Relaxed structures: Ag

Films of Ag with (10-10) faces were cut to different thicknesses. Each has the bulk's composition, and bare surfaces. The in-plane lattice was held at the bulk's, and all atoms relaxed.

The (10-10) surface of Ag (P63/mmc), 7.5 Å film, relaxed in PBEsol (VASP):
6
Lattice="2.8706 0 0 0 4.6794 0 0 0 18.8007" pbc="T T F"
Ag 1.435 3.51 6.608
Ag 0 1.17 7.288
Ag 0 3.51 9.02
Ag 1.435 1.17 9.781
Ag 1.435 3.51 11.513
Ag 0 1.17 12.193

The (10-10) surface of Ag (P63/mmc), 7.5 Å film, relaxed in revPBE (SIESTA):
6
Lattice="2.9776 0 0 0 4.8503 0 0 0 18.8007" pbc="T T F"
Ag 1.489 3.638 6.481
Ag 0 1.213 7.222
Ag 0 3.638 8.994
Ag 1.489 1.213 9.807
Ag 1.489 3.638 11.579
Ag 0 1.213 12.32

The (10-10) surface of Ag (P63/mmc), 9.9 Å film, relaxed in PBEsol (VASP):
8
Lattice="2.8706 0 0 0 4.6794 0 0 0 21.2867" pbc="T T F"
Ag 1.435 3.51 6.609
Ag 0 1.17 7.309
Ag 0 3.51 9.006
Ag 1.435 1.17 9.821
Ag 1.435 3.51 11.466
Ag 0 1.17 12.281
Ag 0 3.51 13.978
Ag 1.435 1.17 14.678

The (10-10) surface of Ag (P63/mmc), 9.9 Å film, relaxed in revPBE (SIESTA):
8
Lattice="2.9776 0 0 0 4.8503 0 0 0 21.2867" pbc="T T F"
Ag 1.489 3.638 6.451
Ag 0 1.213 7.192
Ag 0 3.638 8.942
Ag 1.489 1.213 9.794
Ag 1.489 3.638 11.493
Ag 0 1.213 12.345
Ag 0 3.638 14.094
Ag 1.489 1.213 14.836

The (10-10) surface of Ag (P63/mmc), 12.4 Å film, relaxed in PBEsol (VASP):
10
Lattice="2.8706 0 0 0 4.6794 0 0 0 23.7727" pbc="T T F"
Ag 1.435 3.51 6.612
Ag 0 1.17 7.305
Ag 0 3.51 9.014
Ag 1.435 1.17 9.825
Ag 1.435 3.51 11.468
Ag 0 1.17 12.305
Ag 0 3.51 13.948
Ag 1.435 1.17 14.759
Ag 1.435 3.51 16.467
Ag 0 1.17 17.161

The (10-10) surface of Ag (P63/mmc), 12.4 Å film, relaxed in revPBE (SIESTA):
10
Lattice="2.9776 0 0 0 4.8503 0 0 0 23.7727" pbc="T T F"
Ag 1.489 3.638 6.388
Ag 0 1.213 7.134
Ag 0 3.638 8.892
Ag 1.489 1.213 9.75
Ag 1.489 3.638 11.443
Ag 0 1.213 12.329
Ag 0 3.638 14.023
Ag 1.489 1.213 14.881
Ag 1.489 3.638 16.639
Ag 0 1.213 17.385

The (10-10) surface of Ag (P63/mmc), 14.9 Å film, relaxed in PBEsol (VASP):
12
Lattice="2.8706 0 0 0 4.6794 0 0 0 26.2587" pbc="T T F"
Ag 1.435 3.51 6.617
Ag 0 1.17 7.302
Ag 0 3.51 9.018
Ag 1.435 1.17 9.819
Ag 1.435 3.51 11.476
Ag 0 1.17 12.314
Ag 0 3.51 13.945
Ag 1.435 1.17 14.783
Ag 1.435 3.51 16.439
Ag 0 1.17 17.241
Ag 0 3.51 18.956
Ag 1.435 1.17 19.642

The (10-10) surface of Ag (P63/mmc), 14.9 Å film, relaxed in revPBE (SIESTA):
12
Lattice="2.9776 0 0 0 4.8503 0 0 0 26.2587" pbc="T T F"
Ag 1.489 3.638 6.35
Ag 0 1.213 7.089
Ag 0 3.638 8.85
Ag 1.489 1.213 9.695
Ag 1.489 3.638 11.404
Ag 0 1.213 12.288
Ag 0 3.638 13.971
Ag 1.489 1.213 14.855
Ag 1.489 3.638 16.564
Ag 0 1.213 17.409
Ag 0 3.638 19.17
Ag 1.489 1.213 19.908
